Relaxed structures: Ni5Sn

Biaxial strain was applied to Ni5Sn in the (001) plane. Positive strain is tensile. The atoms and the rest of the lattice relaxed, so that the only stress is the imposed one.

Ni5Sn (Cmmm), +1% biaxial strain in the (001) plane, relaxed in r2SCAN (VASP):
{"group": "Cmmm", "cell": {"a": 3.713, "b": 10.718, "c": 3.595}, "sites": [["Ni", "2a", 0, 0, 0], ["Ni", "4i", 0, 0.3251, 0], ["Ni", "4j", 0, 0.1728, 0.5], ["Sn", "2c", 0, 0.5, 0.5]]}

Ni5Sn (Cmmm), +1% biaxial strain in the (001) plane, relaxed in PBEsol (VASP):
{"group": "Cmmm", "cell": {"a": 3.695, "b": 10.702, "c": 3.581}, "sites": [["Ni", "2a", 0, 0, 0], ["Ni", "4i", 0, 0.3252, 0], ["Ni", "4j", 0, 0.1729, 0.5], ["Sn", "2c", 0, 0.5, 0.5]]}

Ni5Sn (Cmmm), +2% biaxial strain in the (001) plane, relaxed in r2SCAN (VASP):
{"group": "Cmmm", "cell": {"a": 3.75, "b": 10.824, "c": 3.547}, "sites": [["Ni", "2a", 0, 0, 0], ["Ni", "4i", 0, 0.3248, 0], ["Ni", "4j", 0, 0.1724, 0.5], ["Sn", "2c", 0, 0.5, 0.5]]}

Ni5Sn (Cmmm), +2% biaxial strain in the (001) plane, relaxed in PBEsol (VASP):
{"group": "Cmmm", "cell": {"a": 3.731, "b": 10.808, "c": 3.534}, "sites": [["Ni", "2a", 0, 0, 0], ["Ni", "4i", 0, 0.325, 0], ["Ni", "4j", 0, 0.1725, 0.5], ["Sn", "2c", 0, 0.5, 0.5]]}

Ni5Sn (Cmmm), +3% biaxial strain in the (001) plane, relaxed in r2SCAN (VASP):
{"group": "Cmmm", "cell": {"a": 3.787, "b": 10.93, "c": 3.497}, "sites": [["Ni", "2a", 0, 0, 0], ["Ni", "4i", 0, 0.3245, 0], ["Ni", "4j", 0, 0.1719, 0.5], ["Sn", "2c", 0, 0.5, 0.5]]}

Ni5Sn (Cmmm), +3% biaxial strain in the (001) plane, relaxed in PBEsol (VASP):
{"group": "Cmmm", "cell": {"a": 3.768, "b": 10.914, "c": 3.486}, "sites": [["Ni", "2a", 0, 0, 0], ["Ni", "4i", 0, 0.3247, 0], ["Ni", "4j", 0, 0.1721, 0.5], ["Sn", "2c", 0, 0.5, 0.5]]}

Ni5Sn (Cmmm), +3% biaxial strain in the (001) plane, other dimensions held, relaxed in r2SCAN (VASP):
{"group": "Cmmm", "cell": {"a": 3.787, "b": 10.93, "c": 3.645}, "sites": [["Ni", "2a", 0, 0, 0], ["Ni", "4i", 0, 0.3247, 0], ["Ni", "4j", 0, 0.1729, 0.5], ["Sn", "2c", 0, 0.5, 0.5]]}

Ni5Sn (Cmmm), +3% biaxial strain in the (001) plane, other dimensions held, relaxed in PBEsol (VASP):
{"group": "Cmmm", "cell": {"a": 3.768, "b": 10.914, "c": 3.63}, "sites": [["Ni", "2a", 0, 0, 0], ["Ni", "4i", 0, 0.3248, 0], ["Ni", "4j", 0, 0.173, 0.5], ["Sn", "2c", 0, 0.5, 0.5]]}
